Relaxed structures: RbCrO3Cl

One point defect at a time was put into RbCrO3Cl: O interstitial; Li interstitial. The perfect cell has 24 atoms. Its lattice was held, and the atoms relaxed.

RbCrO3Cl (P21/c), relaxed in r2SCAN (VASP):
{"group": "P2_1/c", "cell": {"a": 8.032, "b": 7.585, "c": 8.023, "beta": 90.81}, "sites": [["Cl", "4e", 0.4532, 0.2194, 0.141], ["Cr", "4e", 0.2247, 0.1283, 0.6284], ["O", "4e", 0.0712, 0.2333, 0.116], ["O", "4e", 0.2082, 0.0099, 0.7953], ["O", "4e", 0.2266, 0.0005, 0.4673], ["Rb", "4e", 0.183, 0.6453, 0.6346]]}

RbCrO3Cl (P21/c), relaxed in PBEsol (VASP):
{"group": "P2_1/c", "cell": {"a": 8.113, "b": 7.509, "c": 8.012, "beta": 91.84}, "sites": [["Cl", "4e", 0.4487, 0.2226, 0.1511], ["Cr", "4e", 0.2251, 0.1227, 0.6344], ["O", "4e", 0.0728, 0.2396, 0.1161], ["O", "4e", 0.2084, 0.0052, 0.8012], ["O", "4e", 0.2299, 0.5074, 0.9755], ["Rb", "4e", 0.1777, 0.6415, 0.6401]]}

RbCrO3Cl (P21/c), relaxed in WC (SIESTA):
{"group": "P2_1/c", "cell": {"a": 8.044, "b": 7.51, "c": 8.067, "beta": 91.16}, "sites": [["Cl", "4e", 0.4504, 0.7187, 0.6459], ["Cr", "4e", 0.2249, 0.6255, 0.1319], ["O", "4e", 0.0707, 0.7365, 0.6155], ["O", "4e", 0.2083, 0.508, 0.2984], ["O", "4e", 0.2298, 0.0051, 0.4737], ["Rb", "4e", 0.1787, 0.1441, 0.1398]]}

A neutral O interstitial in RbCrO3Cl (P21/c), 24-atom cell, relaxed in r2SCAN (VASP):
25
Lattice="0 7.585 0 -0.0892 0 8.0223 8.0316 0 -0.0239" pbc="T T T"
O 6.151 3.857 0.238
Cl 3.806 0.979 0.481
O 0.663 1.801 1.1
Rb 1.245 6.49 1.102
Cr 1.807 2.956 1.175
O 3.441 2.226 1.534
O 6.462 7.496 1.677
O 1.546 3.94 2.433
Cl 4.316 5.56 2.84
Rb 6.392 2.722 2.885
Cr 6.179 6.651 3.032
O 7.356 5.56 3.238
O 1.782 0.002 3.706
O 6.1 0.079 4.289
O 0.499 2.07 4.802
Cr 1.718 1.013 4.963
Cl 3.553 2.154 5.083
Rb 1.424 4.924 5.147
O 6.192 3.869 5.631
O 1.511 0.157 6.325
Cl 4.262 5.996 6.845
Rb 6.711 1.178 6.919
Cr 6.077 4.8 6.947
O 7.325 5.833 6.998
O 1.743 3.817 7.822

A neutral O interstitial in RbCrO3Cl (P21/c), 24-atom cell, relaxed in PBEsol (VASP):
25
Lattice="0 7.5088 0 -0.1623 0 8.0109 8.1127 0 -0.0961" pbc="T T T"
O 6.207 3.822 0.169
Cl 3.83 0.898 0.42
O 0.688 1.812 1.056
Cr 1.852 2.933 1.149
Rb 1.208 6.428 1.119
O 3.457 2.156 1.463
O 6.524 7.447 1.618
O 1.622 3.894 2.421
Rb 6.473 2.712 2.809
Cl 4.383 5.529 2.762
Cr 6.234 6.606 2.963
O 7.404 5.519 3.18
O 1.723 7.483 3.72
O 6.137 0.105 4.211
O 0.444 2.038 4.807
Cr 1.655 0.981 4.968
Cl 3.487 2.102 5.08
Rb 1.382 4.863 5.145
O 6.131 3.827 5.564
O 1.453 0.131 6.322
Rb 6.713 1.17 6.841
Cl 4.27 5.978 6.799
Cr 6.059 4.757 6.873
O 7.321 5.76 6.909
O 1.718 3.82 7.811

A neutral O interstitial in RbCrO3Cl (P21/c), 24-atom cell, relaxed in WC (SIESTA):
25
Lattice="0 7.5098 0 -0.1145 0 8.0658 8.0434 0 -0.0493" pbc="T T T"
O 6.138 3.855 0.211
Cl 3.805 0.855 0.416
O 0.66 1.788 1.07
Cr 1.832 2.909 1.162
Rb 1.213 6.409 1.152
O 3.437 2.139 1.495
O 6.466 7.441 1.679
O 1.602 3.871 2.44
Cl 4.338 5.504 2.829
Rb 6.435 2.696 2.855
Cr 6.187 6.596 3.029
O 7.367 5.51 3.237
O 1.765 7.486 3.759
O 6.094 0.095 4.282
O 0.468 2.046 4.834
Cr 1.685 0.991 5.005
Cl 3.513 2.127 5.139
Rb 1.39 4.87 5.189
O 6.153 3.855 5.655
O 1.478 0.144 6.367
Cl 4.256 6.005 6.844
Rb 6.702 1.201 6.917
Cr 6.055 4.789 6.966
O 7.315 5.801 7.019
O 1.745 3.801 7.877

A neutral Li interstitial in RbCrO3Cl (P21/c), 24-atom cell, spin-polarized, relaxed in r2SCAN (VASP):
25
Lattice="0 7.585 0 -0.0892 0 8.0223 8.0316 0 -0.0239" pbc="T T T"
O 6.161 3.772 0.105
O 0.745 1.938 0.865
Cr 1.993 2.942 1.088
Rb 1.486 6.592 1.124
Cl 3.799 1.709 1.336
O 6.67 7.552 1.393
O 1.738 3.837 2.413
Cl 4.505 5.596 2.532
Rb 6.773 2.912 2.796
Cr 6.328 6.783 2.783
O 7.538 5.816 3.277
Li 3.977 0.494 3.615
O 2.159 0.03 3.879
O 5.877 0.327 3.926
O 0.559 2.056 4.825
Rb 1.538 4.963 5.134
Cr 1.776 1.03 5.171
Cl 3.625 2.21 5.372
O 6.34 3.894 5.508
O 1.51 0.122 6.495
Cl 4.431 6.038 6.717
Rb 6.607 1.111 6.77
Cr 6.193 4.77 6.86
O 7.478 5.741 7.027
O 2.075 3.917 7.836

A neutral Li interstitial in RbCrO3Cl (P21/c), 24-atom cell, spin-polarized, relaxed in PBEsol (VASP):
25
Lattice="0 7.5088 0 -0.1623 0 8.0109 8.1127 0 -0.0961" pbc="T T T"
O 6.143 3.667 -0.017
O 0.766 1.989 0.828
Cr 2.002 2.982 1.11
Rb 1.444 6.571 1.151
O 6.758 0.068 1.339
Cl 3.778 1.745 1.411
O 1.707 3.864 2.429
Cl 4.555 5.64 2.381
Rb 6.851 2.906 2.671
Cr 6.371 6.788 2.694
O 7.551 5.802 3.191
Li 3.999 0.418 3.629
O 5.921 0.382 3.849
O 2.17 7.446 3.908
O 0.567 1.965 4.769
Cr 1.764 0.952 5.162
Rb 1.418 4.859 5.169
Cl 3.588 2.114 5.429
O 6.408 3.799 5.41
O 1.434 0.07 6.475
Cl 4.45 5.935 6.512
Rb 6.67 1.067 6.659
Cr 6.184 4.665 6.749
O 7.453 5.628 7.002
O 2.068 3.964 7.869

A neutral Li interstitial in RbCrO3Cl (P21/c), 24-atom cell, spin-polarized, relaxed in WC (SIESTA):
25
Lattice="0 7.5098 0 -0.1145 0 8.0658 8.0434 0 -0.0493" pbc="T T T"
O 6.103 3.7 0.048
O 0.753 1.958 0.858
Cr 2.004 2.946 1.115
Rb 1.462 6.545 1.152
O 6.711 0.032 1.385
Cl 3.783 1.69 1.368
O 1.743 3.828 2.445
Cl 4.518 5.612 2.47
Rb 6.799 2.881 2.747
Cr 6.352 6.755 2.754
O 7.536 5.759 3.233
Li 3.98 0.428 3.629
O 5.92 0.358 3.915
O 2.128 7.486 3.932
O 0.557 2.019 4.846
Cr 1.757 0.989 5.205
Rb 1.468 4.891 5.202
Cl 3.596 2.146 5.443
O 6.338 3.827 5.511
O 1.457 0.099 6.525
Cl 4.427 5.983 6.668
Rb 6.62 1.087 6.755
Cr 6.163 4.697 6.859
O 7.448 5.655 7.072
O 2.098 3.928 7.922
